Relaxed structures: Sc5Ga3

In Sc5Ga3, one Sc atom in 20 (site 3 of 4) was replaced by Y, Lu or Hf. All runs used one cell of 32 atoms, in which the atoms and the lattice relaxed.

Sc5Ga3 (C2/m), relaxed in r2SCAN:
{"group": "C2/m", "cell": {"a": 8.051, "b": 13.94, "c": 5.956, "beta": 91.55}, "sites": [["Ga", "4i", 0.0942, 0, 0.6958], ["Ga", "8j", 0.2, 0.2989, 0.7825], ["Sc", "4g", 0, 0.1503, 0], ["Sc", "4h", 0, 0.1825, 0.5], ["Sc", "4i", 0.2335, 0.5, 0.7366], ["Sc", "8j", 0.1234, 0.3797, 0.2421]]}

Y substituting for Sc (site 3 of 4) in Sc5Ga3 (C2/m), 1 in 20, relaxed in r2SCAN:
32
Lattice="-8.0704 0 0.0177 -4.0352 7.0097 0.0089 0.3502 0 -11.9445" pbc="T T T"
Ga -5.327 2.881 -10.706
Ga -9.363 4.129 -10.697
Sc -2.703 1.701 -10.507
Sc -6.738 5.309 -10.498
Y -5.566 0 -10.366
Ga -0.486 0 -10.104
Sc -7.826 2.572 -8.939
Sc -3.791 4.437 -8.948
Ga -7.106 0 -7.723
Sc -1.964 0 -7.556
Sc -4.828 1.698 -7.346
Ga -2.222 2.814 -7.261
Ga -6.257 4.196 -7.252
Sc -8.863 5.312 -7.337
Sc -3.873 4.892 -5.957
Sc -7.908 2.117 -5.948
Ga -5.511 2.811 -4.635
Ga -9.546 4.199 -4.626
Sc -2.905 1.689 -4.499
Sc -6.94 5.321 -4.49
Sc -5.794 0 -4.381
Ga -0.634 0 -4.139
Sc -7.978 2.549 -2.97
Sc -3.943 4.461 -2.979
Ga -7.241 0 -1.803
Sc -2.106 0 -1.556
Sc -4.976 1.703 -1.484
Sc -9.011 5.307 -1.475
Ga -2.373 2.817 -1.302
Ga -6.408 4.193 -1.293
Sc -8.072 2.096 0.005
Sc -4.037 4.914 -0.004

Y substituting for Sc (site 3 of 4) in Sc5Ga3 (C2/m), 1 in 20, relaxed in PBEsol:
32
Lattice="-8.0075 0 0.01 -4.0037 6.9578 0.005 0.3365 0 -11.7623" pbc="T T T"
Ga -5.293 2.866 -10.557
Ga -9.296 4.092 -10.552
Sc -2.693 1.675 -10.333
Sc -6.697 5.283 -10.328
Y -5.525 0 -10.231
Ga -0.49 0 -9.941
Sc -7.77 2.559 -8.81
Sc -3.766 4.398 -8.815
Ga -7.05 0 -7.612
Sc -1.955 0 -7.402
Sc -4.794 1.672 -7.258
Sc -8.798 5.286 -7.253
Ga -2.209 2.801 -7.136
Ga -6.213 4.157 -7.131
Sc -7.851 2.075 -5.864
Sc -3.847 4.883 -5.869
Ga -5.474 2.8 -4.585
Ga -9.477 4.158 -4.58
Sc -5.75 0 -4.353
Sc -2.891 1.664 -4.422
Sc -6.894 5.294 -4.417
Ga -0.642 0 -4.082
Sc -7.922 2.536 -2.932
Sc -3.918 4.422 -2.937
Ga -7.185 0 -1.792
Sc -2.098 0 -1.515
Sc -4.939 1.676 -1.477
Sc -8.943 5.281 -1.472
Ga -2.36 2.803 -1.276
Ga -6.364 4.155 -1.271
Sc -8.008 2.047 -0.002
Sc -4.004 4.911 -0.007

Y substituting for Sc (site 3 of 4) in Sc5Ga3 (C2/m), 1 in 20, relaxed in HSE06:
32
Lattice="-8.0856 0 0.0151 -4.0428 7.0325 0.0075 0.3468 0 -11.9776" pbc="T T T"
Ga -5.351 2.891 -10.727
Ga -9.393 4.142 -10.719
Sc -2.72 1.706 -10.526
Sc -6.763 5.326 -10.518
Y -5.59 0 -10.41
Ga -0.487 0 -10.129
Sc -7.844 2.571 -8.967
Sc -3.801 4.461 -8.975
Ga -7.14 0 -7.754
Sc -1.984 0 -7.59
Sc -4.831 1.705 -7.377
Sc -8.874 5.327 -7.37
Ga -2.223 2.823 -7.308
Ga -6.266 4.21 -7.3
Sc -7.924 2.151 -5.969
Sc -3.882 4.882 -5.976
Ga -5.527 2.817 -4.628
Ga -9.57 4.215 -4.621
Sc -2.921 1.696 -4.508
Sc -6.964 5.336 -4.501
Sc -5.794 0 -4.379
Ga -0.62 0 -4.151
Sc -7.991 2.551 -2.982
Sc -3.949 4.481 -2.99
Ga -7.258 0 -1.803
Sc -2.109 0 -1.56
Sc -4.974 1.708 -1.493
Sc -9.017 5.325 -1.485
Ga -2.368 2.828 -1.312
Ga -6.411 4.204 -1.304
Sc -8.088 2.128 0.003
Sc -4.045 4.905 -0.004

Lu substituting for Sc (site 3 of 4) in Sc5Ga3 (C2/m), 1 in 20, relaxed in r2SCAN:
32
Lattice="-8.0617 0 0.0086 -4.0308 6.9928 0.0043 0.3365 0 -11.9221" pbc="T T T"
Ga -5.339 2.852 -10.657
Ga -9.37 4.141 -10.653
Sc -2.728 1.689 -10.481
Sc -6.759 5.304 -10.476
Lu -5.594 0 -10.358
Ga -0.491 0 -10.098
Sc -7.817 2.557 -8.932
Sc -3.786 4.436 -8.936
Ga -7.096 0 -7.737
Sc -1.953 0 -7.54
Sc -4.823 1.688 -7.371
Sc -8.854 5.305 -7.367
Ga -2.221 2.809 -7.254
Ga -6.251 4.184 -7.25
Sc -3.869 4.884 -5.953
Sc -7.9 2.109 -5.948
Ga -5.511 2.808 -4.644
Ga -9.542 4.185 -4.639
Sc -2.908 1.684 -4.505
Sc -6.939 5.309 -4.501
Sc -5.791 0 -4.381
Ga -0.64 0 -4.14
Sc -7.975 2.546 -2.972
Sc -3.944 4.447 -2.977
Ga -7.242 0 -1.803
Sc -2.103 0 -1.562
Sc -4.978 1.689 -1.461
Sc -9.009 5.304 -1.456
Ga -2.376 2.811 -1.298
Ga -6.407 4.182 -1.293
Sc -8.062 2.098 0.003
Sc -4.031 4.895 -0.002

Lu substituting for Sc (site 3 of 4) in Sc5Ga3 (C2/m), 1 in 20, relaxed in PBEsol:
32
Lattice="-8.0001 0 0.0022 -4 6.9426 0.0011 0.3246 0 -11.7413" pbc="T T T"
Ga -5.304 2.84 -10.512
Ga -9.304 4.102 -10.511
Sc -2.717 1.663 -10.31
Sc -6.717 5.279 -10.309
Lu -5.551 0 -10.227
Ga -0.497 0 -9.938
Sc -7.763 2.545 -8.802
Sc -3.763 4.398 -8.803
Ga -7.042 0 -7.626
Sc -1.947 0 -7.393
Sc -4.789 1.663 -7.279
Sc -8.789 5.28 -7.278
Ga -2.209 2.797 -7.13
Ga -6.209 4.146 -7.129
Sc -7.845 2.066 -5.864
Sc -3.845 4.876 -5.865
Ga -5.473 2.796 -4.592
Ga -9.473 4.146 -4.591
Sc -5.746 0 -4.351
Sc -2.893 1.659 -4.426
Sc -6.893 5.283 -4.425
Ga -0.645 0 -4.078
Sc -7.919 2.535 -2.933
Sc -3.919 4.408 -2.934
Ga -7.185 0 -1.791
Sc -2.095 0 -1.516
Sc -4.94 1.664 -1.456
Sc -8.94 5.279 -1.455
Ga -2.362 2.799 -1.269
Ga -6.362 4.144 -1.268
Sc -7.999 2.05 -0.004
Sc -3.999 4.893 -0.005

Lu substituting for Sc (site 3 of 4) in Sc5Ga3 (C2/m), 1 in 20, relaxed in HSE06:
32
Lattice="-8.0784 0 0.0083 -4.0392 7.0186 0.0041 0.3367 0 -11.9627" pbc="T T T"
Ga -5.359 2.871 -10.695
Ga -9.398 4.148 -10.691
Sc -2.74 1.698 -10.507
Sc -6.779 5.321 -10.503
Lu -5.606 0 -10.401
Ga -0.492 0 -10.127
Sc -7.838 2.56 -8.963
Sc -3.798 4.459 -8.967
Ga -7.131 0 -7.762
Sc -1.973 0 -7.577
Sc -4.827 1.698 -7.395
Sc -8.866 5.321 -7.391
Ga -2.223 2.818 -7.304
Ga -6.263 4.201 -7.3
Sc -7.918 2.145 -5.969
Sc -3.879 4.874 -5.973
Ga -5.527 2.814 -4.634
Ga -9.566 4.204 -4.63
Sc -2.924 1.692 -4.516
Sc -6.963 5.326 -4.511
Sc -5.792 0 -4.383
Ga -0.625 0 -4.154
Sc -7.989 2.549 -2.983
Sc -3.95 4.47 -2.988
Ga -7.259 0 -1.806
Sc -2.106 0 -1.565
Sc -4.974 1.696 -1.478
Sc -9.013 5.322 -1.474
Ga -2.37 2.825 -1.308
Ga -6.409 4.193 -1.303
Sc -8.08 2.127 0.001
Sc -4.04 4.892 -0.003

Hf substituting for Sc (site 3 of 4) in Sc5Ga3 (C2/m), 1 in 20, relaxed in r2SCAN:
32
Lattice="-8.039 0 -0.0251 -4.0195 6.9563 -0.0126 0.2864 0 -11.8869" pbc="T T T"
Sc -7.746 2.094 -11.91
Sc -3.727 4.863 -11.897
Ga -5.367 2.773 -10.559
Ga -9.386 4.183 -10.572
Sc -2.782 1.656 -10.452
Sc -6.801 5.301 -10.464
Hf -5.638 0 -10.36
Ga -0.474 0 -10.095
Sc -7.815 2.525 -8.936
Sc -3.796 4.431 -8.923
Ga -7.081 0 -7.796
Sc -1.95 0 -7.489
Sc -8.852 5.293 -7.454
Sc -4.833 1.663 -7.442
Ga -6.25 4.154 -7.262
Ga -2.231 2.803 -7.249
Sc -7.898 2.082 -5.968
Sc -3.879 4.874 -5.956
Ga -5.526 2.808 -4.686
Ga -9.545 4.148 -4.699
Sc -2.927 1.665 -4.525
Sc -6.946 5.292 -4.538
Sc -5.813 0 -4.394
Ga -0.677 0 -4.188
Sc -7.974 2.527 -2.998
Sc -3.954 4.429 -2.986
Ga -7.229 0 -1.765
Sc -2.103 0 -1.591
Sc -4.987 1.658 -1.405
Sc -9.007 5.298 -1.417
Ga -2.387 2.789 -1.32
Ga -6.407 4.167 -1.333

Hf substituting for Sc (site 3 of 4) in Sc5Ga3 (C2/m), 1 in 20, relaxed in PBEsol:
32
Lattice="-7.9753 0 -0.0253 -3.9876 6.9076 -0.0127 0.2832 0 -11.7062" pbc="T T T"
Sc -7.688 2.051 -11.728
Sc -3.7 4.857 -11.716
Ga -5.329 2.766 -10.423
Ga -9.317 4.142 -10.435
Sc -2.768 1.632 -10.281
Sc -6.756 5.276 -10.293
Hf -5.592 0 -10.223
Ga -0.482 0 -9.939
Sc -7.759 2.517 -8.801
Sc -3.771 4.391 -8.789
Ga -7.024 0 -7.676
Sc -1.94 0 -7.366
Sc -8.78 5.269 -7.35
Sc -4.792 1.638 -7.337
Ga -2.215 2.788 -7.129
Ga -6.203 4.12 -7.142
Sc -7.834 2.043 -5.878
Sc -3.847 4.865 -5.865
Ga -5.476 2.793 -4.624
Ga -9.464 4.115 -4.637
Sc -6.891 5.265 -4.45
Sc -5.752 0 -4.355
Sc -2.904 1.643 -4.438
Ga -0.664 0 -4.092
Sc -7.908 2.524 -2.952
Sc -3.92 4.384 -2.939
Ga -7.173 0 -1.771
Sc -2.098 0 -1.53
Sc -4.943 1.636 -1.409
Sc -8.931 5.271 -1.422
Ga -2.367 2.78 -1.279
Ga -6.354 4.128 -1.292

Hf substituting for Sc (site 3 of 4) in Sc5Ga3 (C2/m), 1 in 20, relaxed in HSE06:
32
Lattice="-8.065 0 -0.0348 -4.0325 6.973 -0.0174 0.2731 0 -11.919" pbc="T T T"
Sc -7.777 2.124 -11.952
Sc -3.745 4.849 -11.934
Ga -5.392 2.782 -10.571
Ga -9.425 4.191 -10.589
Sc -2.802 1.663 -10.48
Sc -6.835 5.31 -10.497
Hf -5.654 0 -10.411
Ga -0.472 0 -10.118
Sc -7.847 2.518 -8.968
Sc -3.815 4.455 -8.951
Ga -7.115 0 -7.833
Sc -1.969 0 -7.468
Sc -4.856 1.664 -7.473
Sc -8.888 5.309 -7.491
Ga -2.242 2.822 -7.267
Ga -6.274 4.151 -7.284
Sc -7.941 2.095 -5.995
Sc -3.909 4.878 -5.977
Ga -5.569 2.828 -4.713
Ga -9.602 4.145 -4.731
Sc -2.954 1.659 -4.559
Sc -6.987 5.314 -4.576
Sc -5.865 0 -4.405
Ga -0.72 0 -4.281
Sc -8.005 2.496 -3.017
Sc -3.973 4.477 -3
Ga -7.225 0 -1.692
Sc -2.093 0 -1.627
Sc -4.995 1.661 -1.391
Ga -2.39 2.792 -1.355
Ga -6.423 4.181 -1.373
Sc -9.028 5.312 -1.409
